Relaxed structures: In2AlPAs2

In In2AlPAs2, one As atom in 16 (site 3 of 4) was replaced by Si, Ge or Sb. All runs used one cell of 48 atoms, in which the atoms and the lattice relaxed.

In2AlPAs2 (P3m1), relaxed in r2SCAN:
{"group": "P3m1", "cell": {"a": 4.166, "c": 20.466}, "sites": [["Al", "1a", 0, 0, 0.1261], ["Al", "1a", 0, 0, 0.6268], ["As", "1a", 0, 0, 0.0067], ["As", "1a", 0, 0, 0.5073], ["As", "1b", "1/3", "2/3", 0.3316], ["As", "1c", "2/3", "1/3", 0.663], ["In", "1b", "1/3", "2/3", 0.4598], ["In", "1b", "1/3", "2/3", 0.9592], ["In", "1c", "2/3", "1/3", 0.2839], ["In", "1c", "2/3", "1/3", 0.7926], ["P", "1b", "1/3", "2/3", 0.8347], ["P", "1c", "2/3", "1/3", 0.1583]]}

In2AlPAs2 (P3m1), relaxed in r2SCAN+rVV10:
{"group": "P3m1", "cell": {"a": 4.151, "c": 20.398}, "sites": [["Al", "1a", 0, 0, 0.1262], ["Al", "1a", 0, 0, 0.6269], ["As", "1a", 0, 0, 0.0067], ["As", "1a", 0, 0, 0.5073], ["As", "1b", "1/3", "2/3", 0.3316], ["As", "1c", "2/3", "1/3", 0.663], ["In", "1b", "1/3", "2/3", 0.4597], ["In", "1b", "1/3", "2/3", 0.9591], ["In", "1c", "2/3", "1/3", 0.2839], ["In", "1c", "2/3", "1/3", 0.7925], ["P", "1b", "1/3", "2/3", 0.8347], ["P", "1c", "2/3", "1/3", 0.1583]]}

Si substituting for As (site 3 of 4) in In2AlPAs2 (P3m1), 1 in 16, spin-polarized, relaxed in r2SCAN:
{"group": "P3m1", "cell": {"a": 8.31, "c": 20.547}, "sites": [["Al", "1a", 0, 0, 0.3724], ["Al", "1a", 0, 0, 0.8742], ["Al", "3d", 0.5001, 0.0002, 0.8744], ["Al", "3d", 0.5002, 0.0004, 0.373], ["As", "1a", 0, 0, 0.9932], ["As", "1b", "1/3", "2/3", 0.3367], ["As", "1c", "2/3", "1/3", 0.6675], ["As", "3d", 0.0003, 0.5001, 0.9932], ["As", "3d", 0.0032, 0.5016, 0.4929], ["As", "3d", 0.1674, 0.3348, 0.6687], ["As", "3d", 0.3343, 0.1672, 0.336], ["In", "1b", "1/3", "2/3", 0.2075], ["In", "1b", "1/3", "2/3", 0.7181], ["In", "1c", "2/3", "1/3", 0.0405], ["In", "1c", "2/3", "1/3", 0.5392], ["In", "3d", 0.162, 0.324, 0.5412], ["In", "3d", 0.1666, 0.3333, 0.0411], ["In", "3d", 0.3337, 0.1668, 0.7167], ["In", "3d", 0.3345, 0.1672, 0.2072], ["P", "1b", "1/3", "2/3", 0.8426], ["P", "1c", "2/3", "1/3", 0.1641], ["P", "3d", 0.1666, 0.3332, 0.1651], ["P", "3d", 0.3336, 0.1668, 0.8418], ["Si", "1a", 0, 0, 0.4903]]}

Si substituting for As (site 3 of 4) in In2AlPAs2 (P3m1), 1 in 16, spin-polarized, relaxed in PBEsol:
{"group": "P3m1", "cell": {"a": 8.285, "c": 20.467}, "sites": [["Al", "1a", 0, 0, 0.3721], ["Al", "1a", 0, 0, 0.8738], ["Al", "3d", 0.5001, 0.0002, 0.8741], ["Al", "3d", 0.5002, 0.0004, 0.3728], ["As", "1a", 0, 0, 0.9933], ["As", "1b", "1/3", "2/3", 0.3364], ["As", "1c", "2/3", "1/3", 0.6674], ["As", "3d", 0.0003, 0.5002, 0.9934], ["As", "3d", 0.0039, 0.5019, 0.4931], ["As", "3d", 0.1675, 0.3349, 0.6688], ["As", "3d", 0.3342, 0.1671, 0.3357], ["In", "1b", "1/3", "2/3", 0.2072], ["In", "1b", "1/3", "2/3", 0.7184], ["In", "1c", "2/3", "1/3", 0.0405], ["In", "1c", "2/3", "1/3", 0.539], ["In", "3d", 0.1617, 0.3233, 0.5413], ["In", "3d", 0.1666, 0.3332, 0.0413], ["In", "3d", 0.3338, 0.1669, 0.717], ["In", "3d", 0.3346, 0.1673, 0.2069], ["P", "1b", "1/3", "2/3", 0.8429], ["P", "1c", "2/3", "1/3", 0.164], ["P", "3d", 0.1666, 0.3332, 0.1651], ["P", "3d", 0.3336, 0.1668, 0.8419], ["Si", "1a", 0, 0, 0.4903]]}

Ge substituting for As (site 3 of 4) in In2AlPAs2 (P3m1), 1 in 16, spin-polarized, relaxed in r2SCAN:
{"group": "P3m1", "cell": {"a": 8.313, "c": 20.563}, "sites": [["Al", "1a", 0, 0, 0.3708], ["Al", "1a", 0, 0, 0.8742], ["Al", "3d", 0.5001, 0.0001, 0.3729], ["Al", "3d", 0.5001, 0.0002, 0.8745], ["As", "1a", 0, 0, 0.9932], ["As", "1b", "1/3", "2/3", 0.3365], ["As", "1c", "2/3", "1/3", 0.6676], ["As", "3d", 0.0003, 0.5002, 0.9933], ["As", "3d", 0.0027, 0.5014, 0.4928], ["As", "3d", 0.1675, 0.3351, 0.6693], ["As", "3d", 0.3349, 0.1674, 0.3356], ["Ge", "1a", 0, 0, 0.4894], ["In", "1b", "1/3", "2/3", 0.2073], ["In", "1b", "1/3", "2/3", 0.7186], ["In", "1c", "2/3", "1/3", 0.0402], ["In", "1c", "2/3", "1/3", 0.5394], ["In", "3d", 0.1634, 0.3268, 0.542], ["In", "3d", 0.1666, 0.3332, 0.0411], ["In", "3d", 0.3339, 0.167, 0.7169], ["In", "3d", 0.3348, 0.1674, 0.2068], ["P", "1b", "1/3", "2/3", 0.843], ["P", "1c", "2/3", "1/3", 0.1637], ["P", "3d", 0.1666, 0.3332, 0.165], ["P", "3d", 0.3336, 0.1668, 0.8419]]}

Ge substituting for As (site 3 of 4) in In2AlPAs2 (P3m1), 1 in 16, spin-polarized, relaxed in PBEsol:
{"group": "P3m1", "cell": {"a": 8.289, "c": 20.485}, "sites": [["Al", "1a", 0, 0, 0.3703], ["Al", "1a", 0, 0, 0.8739], ["Al", "3d", 0.5, 0.0001, 0.3727], ["Al", "3d", 0.5001, 0.0003, 0.8742], ["As", "1a", 0, 0, 0.9933], ["As", "1b", "1/3", "2/3", 0.3362], ["As", "1c", "2/3", "1/3", 0.6676], ["As", "3d", 0.0004, 0.5002, 0.9934], ["As", "3d", 0.0033, 0.5017, 0.493], ["As", "3d", 0.1676, 0.3352, 0.6695], ["As", "3d", 0.3349, 0.1675, 0.3353], ["Ge", "1a", 0, 0, 0.4893], ["In", "1b", "1/3", "2/3", 0.207], ["In", "1b", "1/3", "2/3", 0.719], ["In", "1c", "2/3", "1/3", 0.0403], ["In", "1c", "2/3", "1/3", 0.5392], ["In", "3d", 0.1631, 0.3263, 0.5422], ["In", "3d", 0.1666, 0.3332, 0.0412], ["In", "3d", 0.3341, 0.1671, 0.7171], ["In", "3d", 0.3349, 0.1675, 0.2066], ["P", "1b", "1/3", "2/3", 0.8433], ["P", "1c", "2/3", "1/3", 0.1636], ["P", "3d", 0.1666, 0.3332, 0.165], ["P", "3d", 0.3337, 0.1668, 0.8421]]}

Sb substituting for As (site 3 of 4) in In2AlPAs2 (P3m1), 1 in 16, relaxed in r2SCAN:
{"group": "P3m1", "cell": {"a": 8.357, "c": 20.542}, "sites": [["Al", "1a", 0, 0, 0.3658], ["Al", "1a", 0, 0, 0.874], ["Al", "3d", 0.001, 0.5005, 0.3728], ["Al", "3d", 0.5003, 0.0005, 0.8745], ["As", "1a", 0, 0, 0.9932], ["As", "1b", "1/3", "2/3", 0.3362], ["As", "1c", "2/3", "1/3", 0.6683], ["As", "3d", 0.0001, 0.5001, 0.9935], ["As", "3d", 0.1682, 0.3365, 0.6709], ["As", "3d", 0.3361, 0.1681, 0.3349], ["As", "3d", 0.5001, 0.0003, 0.4924], ["In", "1b", "1/3", "2/3", 0.2067], ["In", "1b", "1/3", "2/3", 0.72], ["In", "1c", "2/3", "1/3", 0.0397], ["In", "1c", "2/3", "1/3", 0.5401], ["In", "3d", 0.1666, 0.3332, 0.0405], ["In", "3d", 0.1732, 0.3463, 0.5434], ["In", "3d", 0.3341, 0.1671, 0.7164], ["In", "3d", 0.3351, 0.1675, 0.2059], ["P", "1b", "1/3", "2/3", 0.8442], ["P", "1c", "2/3", "1/3", 0.1634], ["P", "3d", 0.1667, 0.3333, 0.1648], ["P", "3d", 0.3336, 0.1668, 0.8419], ["Sb", "1a", 0, 0, 0.4928]]}

Sb substituting for As (site 3 of 4) in In2AlPAs2 (P3m1), 1 in 16, relaxed in PBEsol:
{"group": "P3m1", "cell": {"a": 8.333, "c": 20.452}, "sites": [["Al", "1a", 0, 0, 0.3654], ["Al", "1a", 0, 0, 0.8736], ["Al", "3d", 0.0011, 0.5005, 0.3725], ["Al", "3d", 0.5003, 0.0006, 0.8741], ["As", "1a", 0, 0, 0.9933], ["As", "1b", "1/3", "2/3", 0.3359], ["As", "1c", "2/3", "1/3", 0.6685], ["As", "3d", 0.0002, 0.5001, 0.9936], ["As", "3d", 0.1683, 0.3365, 0.6711], ["As", "3d", 0.3363, 0.1681, 0.3347], ["As", "3d", 0.5002, 0.0004, 0.4926], ["In", "1b", "1/3", "2/3", 0.2064], ["In", "1b", "1/3", "2/3", 0.7203], ["In", "1c", "2/3", "1/3", 0.0398], ["In", "1c", "2/3", "1/3", 0.5403], ["In", "3d", 0.1666, 0.3332, 0.0406], ["In", "3d", 0.1731, 0.3462, 0.5435], ["In", "3d", 0.3341, 0.167, 0.7166], ["In", "3d", 0.3352, 0.1676, 0.2056], ["P", "1b", "1/3", "2/3", 0.8446], ["P", "1c", "2/3", "1/3", 0.1634], ["P", "3d", 0.1666, 0.3333, 0.1648], ["P", "3d", 0.3336, 0.1668, 0.8421], ["Sb", "1a", 0, 0, 0.4928]]}

Sb substituting for As (site 3 of 4) in In2AlPAs2 (P3m1), 1 in 16, relaxed in r2SCAN+rVV10:
{"group": "P3m1", "cell": {"a": 8.327, "c": 20.473}, "sites": [["Al", "1a", 0, 0, 0.3657], ["Al", "1a", 0, 0, 0.8739], ["Al", "3d", 0.001, 0.5005, 0.3726], ["Al", "3d", 0.5003, 0.0006, 0.8744], ["As", "1a", 0, 0, 0.9932], ["As", "1b", "1/3", "2/3", 0.3362], ["As", "1c", "2/3", "1/3", 0.6682], ["As", "3d", 0.0002, 0.5001, 0.9935], ["As", "3d", 0.1683, 0.3365, 0.6709], ["As", "3d", 0.3362, 0.1681, 0.3349], ["As", "3d", 0.5002, 0.0003, 0.4924], ["In", "1b", "1/3", "2/3", 0.2067], ["In", "1b", "1/3", "2/3", 0.7201], ["In", "1c", "2/3", "1/3", 0.0398], ["In", "1c", "2/3", "1/3", 0.5402], ["In", "3d", 0.1666, 0.3332, 0.0406], ["In", "3d", 0.1733, 0.3465, 0.5435], ["In", "3d", 0.3342, 0.1671, 0.7164], ["In", "3d", 0.3351, 0.1676, 0.2059], ["P", "1b", "1/3", "2/3", 0.8444], ["P", "1c", "2/3", "1/3", 0.1634], ["P", "3d", 0.1667, 0.3333, 0.1648], ["P", "3d", 0.3336, 0.1668, 0.8419], ["Sb", "1a", 0, 0, 0.4928]]}

Sb substituting for As (site 3 of 4) in In2AlPAs2 (P3m1), 1 in 16, relaxed in HSE06:
{"group": "P3m1", "cell": {"a": 8.355, "c": 20.549}, "sites": [["Al", "1a", 0, 0, 0.3659], ["Al", "1a", 0, 0, 0.874], ["Al", "3d", 0.001, 0.5005, 0.3728], ["Al", "3d", 0.5003, 0.0005, 0.8745], ["As", "1a", 0, 0, 0.9934], ["As", "1b", "1/3", "2/3", 0.336], ["As", "1c", "2/3", "1/3", 0.6685], ["As", "3d", 0.0001, 0.5001, 0.9936], ["As", "3d", 0.1682, 0.3363, 0.6709], ["As", "3d", 0.3361, 0.168, 0.3347], ["As", "3d", 0.5001, 0.0003, 0.4927], ["In", "1b", "1/3", "2/3", 0.2065], ["In", "1b", "1/3", "2/3", 0.7199], ["In", "1c", "2/3", "1/3", 0.0398], ["In", "1c", "2/3", "1/3", 0.5403], ["In", "3d", 0.1666, 0.3332, 0.0405], ["In", "3d", 0.173, 0.346, 0.5434], ["In", "3d", 0.3341, 0.167, 0.7165], ["In", "3d", 0.335, 0.1675, 0.2057], ["P", "1b", "1/3", "2/3", 0.844], ["P", "1c", "2/3", "1/3", 0.1634], ["P", "3d", 0.1667, 0.3333, 0.1647], ["P", "3d", 0.3336, 0.1668, 0.8418], ["Sb", "1a", 0, 0, 0.4928]]}
